Relaxed structures: WP2

The amount of Au in WP2 was varied, by putting it in place of one W atom in cells of 36, 24 and 12 atoms. In each cell the atoms and the lattice relaxed.

Au substituting for W in WP2 (Cmc21), 8.33% Au, relaxed in r2SCAN:
36
Lattice="4.7771 -5.6246 5.008 4.7771 -5.6502 -5.0367 4.7771 5.6246 -5.008" pbc="T T T"
P 7.973 -0.805 -8.099
P 7.983 -2.302 -6.541
P 6.369 3.349 -6.526
P 11.147 -2.123 -6.443
P 6.369 -4.893 -5.634
P 9.544 -4.945 -5.613
P 12.749 -4.945 -5.613
P 7.891 0.745 -5.618
W 6.369 -1.116 -5.049
W 9.547 -1.056 -5.003
W 4.779 4.541 -4.995
P 9.561 -3.411 -4.062
P 4.683 2.264 -4.075
P 6.369 -3.421 -4.042
P 4.723 -0.861 -3.162
P 8.016 -0.861 -3.162
P 6.369 -6.382 -3.101
P 9.543 -6.43 -3.091
W 4.775 -4.577 -2.51
W 7.964 -4.577 -2.51
W 11.147 -4.595 -2.527
W 3.18 1.015 -2.5
Au 6.369 1.452 -2.509
P 9.533 -7.926 -1.533
P 4.809 -2.251 -1.5
P 7.93 -2.251 -1.5
P 9.625 -4.879 -0.61
P 6.369 -4.838 -0.591
W 7.969 -6.681 0.005
W 3.183 -1.083 0.013
W 6.369 -1.081 0.076
P 7.955 -9.036 0.946
P 3.279 -3.361 0.933
P 6.369 -3.375 1
P 6.369 -6.424 1.913
W 4.782 -4.609 2.508

Au substituting for W in WP2 (Cmc21), 8.33% Au, relaxed in PBEsol:
36
Lattice="4.7258 -5.602 4.9751 4.7258 -5.6213 -4.9966 4.7258 5.602 -4.9751" pbc="T T T"
P 7.887 -0.806 -8.037
P 7.894 -2.317 -6.486
P 6.301 3.309 -6.472
P 11.027 -2.146 -6.395
P 6.301 -4.858 -5.584
P 9.441 -4.904 -5.567
P 12.613 -4.904 -5.567
P 7.815 0.756 -5.582
W 6.301 -1.102 -5.017
W 9.442 -1.045 -4.974
W 4.726 4.529 -4.966
P 6.301 -3.371 -4.005
P 9.459 -3.36 -4.024
P 4.616 2.279 -4.045
P 6.301 -6.366 -3.077
P 9.441 -6.408 -3.062
P 4.685 -0.851 -3.129
P 7.917 -0.851 -3.129
W 4.723 -4.554 -2.495
W 7.879 -4.554 -2.495
W 11.027 -4.573 -2.513
W 3.141 1.01 -2.486
Au 6.301 1.4 -2.511
P 9.434 -7.919 -1.511
P 4.758 -2.265 -1.483
P 7.844 -2.265 -1.483
P 6.301 -4.808 -0.582
P 9.512 -4.846 -0.607
W 7.886 -6.647 0.001
W 3.151 -1.073 0.009
W 6.301 -1.069 0.067
P 3.26 -3.323 0.93
P 7.868 -8.962 0.952
P 6.301 -3.332 1.002
P 6.301 -6.415 1.902
W 4.736 -4.592 2.489

Au substituting for W in WP2 (Cmc21), 8.33% Au, relaxed in HSE06:
36
Lattice="4.7417 -5.5987 4.9794 4.7417 -5.6253 -5.0092 4.7417 5.5987 -4.9794" pbc="T T T"
P 7.917 -0.806 -8.05
P 7.93 -2.303 -6.505
P 6.322 3.326 -6.489
P 11.064 -2.139 -6.394
P 6.322 -4.865 -5.602
P 9.475 -4.919 -5.575
P 12.653 -4.919 -5.575
P 7.825 0.747 -5.588
W 6.322 -1.113 -5.031
W 9.475 -1.043 -4.978
W 4.745 4.527 -4.968
P 4.653 2.263 -4.056
P 6.322 -3.398 -4.02
P 9.49 -3.381 -4.039
P 6.322 -6.365 -3.073
P 9.469 -6.404 -3.07
P 4.692 -0.862 -3.144
P 7.952 -0.862 -3.144
W 4.738 -4.56 -2.499
W 7.906 -4.56 -2.499
W 11.064 -4.577 -2.52
W 3.164 1.007 -2.488
Au 6.322 1.418 -2.512
P 9.456 -7.902 -1.526
P 4.775 -2.247 -1.488
P 7.869 -2.247 -1.488
P 9.561 -4.851 -0.608
P 6.322 -4.809 -0.586
W 7.912 -6.642 0.001
W 3.158 -1.071 0.011
W 6.322 -1.07 0.077
P 7.896 -8.979 0.94
P 3.249 -3.336 0.923
P 6.322 -3.352 0.997
P 6.322 -6.397 1.902
W 4.739 -4.592 2.491

Au substituting for W in WP2 (Cmc21), 12.5% Au, relaxed in r2SCAN:
24
Lattice="-4.8006 -5.6601 -0.0193 -1.5967 5.6399 -5.0125 1.5995 -5.6767 -5.0546" pbc="T T T"
P -3.223 -3.464 -9.115
P -3.196 -6.442 -8.174
P -1.586 -0.831 -8.111
W -4.811 -4.639 -7.557
W -1.624 -4.65 -7.555
P -3.186 -7.763 -6.502
P -4.834 -2.306 -6.538
P -1.617 -2.323 -6.543
P 0.006 -4.958 -5.649
P -3.266 -4.926 -5.628
P -4.807 0.702 -5.65
P -1.545 0.712 -5.603
W -1.586 -6.742 -5.025
W -3.194 -1.12 -5.03
W -0.009 -1.105 -5.009
W -1.608 4.536 -4.949
P -3.081 -3.402 -4.099
P 0.029 -3.447 -4.07
P -1.71 2.25 -4.07
P -3.106 -6.524 -3.174
P -1.703 -0.863 -3.152
W -1.564 -4.637 -2.515
Au -4.79 -4.163 -2.536
P -1.562 -2.282 -1.505

Au substituting for W in WP2 (Cmc21), 12.5% Au, relaxed in PBEsol:
24
Lattice="-4.7547 -5.629 -0.008 -1.5764 5.6145 -4.9876 1.5815 -5.6332 -5.01" pbc="T T T"
P -3.197 -3.392 -9.033
P -3.169 -6.416 -8.101
P -1.571 -0.82 -8.053
W -4.765 -4.599 -7.499
W -1.622 -4.614 -7.499
P -4.786 -2.307 -6.477
P -1.598 -2.323 -6.488
P -3.165 -7.758 -6.437
P -3.226 -4.881 -5.588
P 0.004 -4.91 -5.612
P -4.758 0.716 -5.601
P -1.539 0.732 -5.568
W -1.576 -6.688 -4.984
W -3.162 -1.094 -4.999
W -0.012 -1.083 -4.971
W -1.592 4.527 -4.926
P -3.016 -3.343 -4.073
P 0.03 -3.389 -4.035
P -1.696 2.265 -4.034
P -3.09 -6.478 -3.127
P -1.679 -0.848 -3.116
Au -4.705 -4.193 -2.552
W -1.551 -4.598 -2.492
P -1.551 -2.291 -1.482

Au substituting for W in WP2 (Cmc21), 12.5% Au, relaxed in HSE06:
24
Lattice="-4.7634 -5.6341 -0.0228 -1.5874 5.6133 -4.9826 1.5873 -5.654 -5.0281" pbc="T T T"
P -3.198 -3.439 -9.063
P -3.167 -6.429 -8.119
P -1.579 -0.834 -8.063
W -4.772 -4.625 -7.521
W -1.602 -4.635 -7.516
P -3.155 -7.76 -6.459
P -4.797 -2.304 -6.501
P -1.605 -2.323 -6.508
P -3.242 -4.901 -5.6
P 0.011 -4.93 -5.611
P -4.773 0.705 -5.613
P -1.532 0.713 -5.574
W -1.569 -6.704 -5.001
W -3.174 -1.107 -5.004
W -0.011 -1.098 -4.991
W -1.593 4.524 -4.919
P -3.072 -3.379 -4.077
P -1.705 2.25 -4.057
P 0.027 -3.421 -4.047
P -3.086 -6.496 -3.159
P -1.684 -0.864 -3.138
W -1.559 -4.619 -2.505
Au -4.776 -4.173 -2.546
P -1.548 -2.276 -1.495

Au substituting for W in WP2 (Cmc21), 25% Au, relaxed in r2SCAN:
12
Lattice="-1.5285 -5.6773 -0.0257 -3.237 0.0288 -5.1391 3.209 -0.0657 -5.1211" pbc="T T T"
P -1.485 -0.934 -8.331
W -1.521 -4.72 -7.696
P -1.56 -2.359 -6.655
P -3.081 -5.044 -5.818
P 0.012 -5.022 -5.632
W 0.041 -1.171 -5.093
W -3.183 -1.113 -5.06
P -3.411 -3.431 -4.349
P 0.072 -3.509 -4.062
P -1.522 -0.703 -3.241
Au -1.859 -4.116 -2.564
P -1.505 -2.017 -1.537

Au substituting for W in WP2 (Cmc21), 25% Au, relaxed in PBEsol:
12
Lattice="-1.5206 -5.664 -0.0227 -3.1603 0.0152 -5.116 3.1595 -0.0539 -5.1148" pbc="T T T"
W -1.496 -4.711 -7.666
P -1.537 -2.381 -6.624
P -3.058 -5.022 -5.797
P 0.013 -5.007 -5.63
W 0.041 -1.167 -5.096
W -3.111 -1.114 -5.026
P -3.351 -3.419 -4.309
P 0.089 -3.469 -4.08
P 1.696 -0.949 -3.179
P -1.476 -0.708 -3.222
Au -1.785 -4.135 -2.549
P -1.473 -2.039 -1.53

Au substituting for W in WP2 (Cmc21), 25% Au, relaxed in HSE06:
12
Lattice="-1.5297 -5.6622 -0.0266 -3.2015 0.0176 -5.1207 3.1728 -0.056 -5.1022" pbc="T T T"
W -1.526 -4.714 -7.667
P -1.558 -2.358 -6.627
P -3.07 -5.03 -5.787
P -0.001 -5.006 -5.624
W 0.036 -1.16 -5.082
W -3.155 -1.107 -5.033
P -3.391 -3.423 -4.328
P 0.073 -3.482 -4.075
P 1.713 -0.95 -3.171
P -1.513 -0.719 -3.221
Au -1.83 -4.122 -2.563
P -1.484 -2.034 -1.529
